Relaxed structures: NbN

Hydrostatic pressure was applied to NbN. The atoms and the lattice relaxed at each pressure.

NbN (P-6m2), relaxed in TM (VASP):
{"group": "P-6m2", "cell": {"a": 2.947, "c": 2.877}, "sites": [["N", "1b", 0, 0, 0.5], ["Nb", "1e", "2/3", "1/3", 0]]}

NbN (P-6m2), at 2.5 GPa, relaxed in r2SCAN (VASP):
{"group": "P-6m2", "cell": {"a": 2.945, "c": 2.87}, "sites": [["N", "1b", 0, 0, 0.5], ["Nb", "1e", "2/3", "1/3", 0]]}

NbN (P-6m2), at 2.5 GPa, relaxed in PBEsol (VASP):
{"group": "P-6m2", "cell": {"a": 2.926, "c": 2.849}, "sites": [["N", "1b", 0, 0, 0.5], ["Nb", "1e", "2/3", "1/3", 0]]}

NbN (P-6m2), at 2.5 GPa, relaxed in LDA (GPAW):
{"group": "P-6m2", "cell": {"a": 2.903, "c": 2.824}, "sites": [["N", "1b", 0, 0, 0.5], ["Nb", "1e", "2/3", "1/3", 0]]}

NbN (P-6m2), at 2.5 GPa, relaxed in TM (VASP):
{"group": "P-6m2", "cell": {"a": 2.939, "c": 2.871}, "sites": [["N", "1b", 0, 0, 0.5], ["Nb", "1e", "2/3", "1/3", 0]]}

NbN (P-6m2), at 2.5 GPa, relaxed in r2SCAN+rVV10 (VASP):
{"group": "P-6m2", "cell": {"a": 2.96, "c": 2.889}, "sites": [["N", "1b", 0, 0, 0.5], ["Nb", "1e", "2/3", "1/3", 0]]}

NbN (P-6m2), at 5 GPa, relaxed in r2SCAN (VASP):
{"group": "P-6m2", "cell": {"a": 2.937, "c": 2.864}, "sites": [["N", "1b", 0, 0, 0.5], ["Nb", "1e", "2/3", "1/3", 0]]}

NbN (P-6m2), at 5 GPa, relaxed in PBEsol (VASP):
{"group": "P-6m2", "cell": {"a": 2.919, "c": 2.844}, "sites": [["N", "1b", 0, 0, 0.5], ["Nb", "1e", "2/3", "1/3", 0]]}

NbN (P-6m2), at 5 GPa, relaxed in LDA (GPAW):
{"group": "P-6m2", "cell": {"a": 2.896, "c": 2.819}, "sites": [["N", "1b", 0, 0, 0.5], ["Nb", "1e", "2/3", "1/3", 0]]}

NbN (P-6m2), at 5 GPa, relaxed in TM (VASP):
{"group": "P-6m2", "cell": {"a": 2.931, "c": 2.864}, "sites": [["N", "1b", 0, 0, 0.5], ["Nb", "1e", "2/3", "1/3", 0]]}

NbN (P-6m2), at 5 GPa, relaxed in r2SCAN+rVV10 (VASP):
{"group": "P-6m2", "cell": {"a": 2.952, "c": 2.883}, "sites": [["N", "1b", 0, 0, 0.5], ["Nb", "1e", "2/3", "1/3", 0]]}

NbN (P-6m2), at 7.5 GPa, relaxed in r2SCAN (VASP):
{"group": "P-6m2", "cell": {"a": 2.93, "c": 2.859}, "sites": [["N", "1b", 0, 0, 0.5], ["Nb", "1e", "2/3", "1/3", 0]]}

NbN (P-6m2), at 7.5 GPa, relaxed in PBEsol (VASP):
{"group": "P-6m2", "cell": {"a": 2.912, "c": 2.838}, "sites": [["N", "1b", 0, 0, 0.5], ["Nb", "1e", "2/3", "1/3", 0]]}

NbN (P-6m2), at 7.5 GPa, relaxed in LDA (GPAW):
{"group": "P-6m2", "cell": {"a": 2.89, "c": 2.813}, "sites": [["N", "1b", 0, 0, 0.5], ["Nb", "1e", "2/3", "1/3", 0]]}

NbN (P-6m2), at 7.5 GPa, relaxed in TM (VASP):
{"group": "P-6m2", "cell": {"a": 2.924, "c": 2.859}, "sites": [["N", "1b", 0, 0, 0.5], ["Nb", "1e", "2/3", "1/3", 0]]}

NbN (P-6m2), at 7.5 GPa, relaxed in r2SCAN+rVV10 (VASP):
{"group": "P-6m2", "cell": {"a": 2.945, "c": 2.877}, "sites": [["N", "1b", 0, 0, 0.5], ["Nb", "1e", "2/3", "1/3", 0]]}
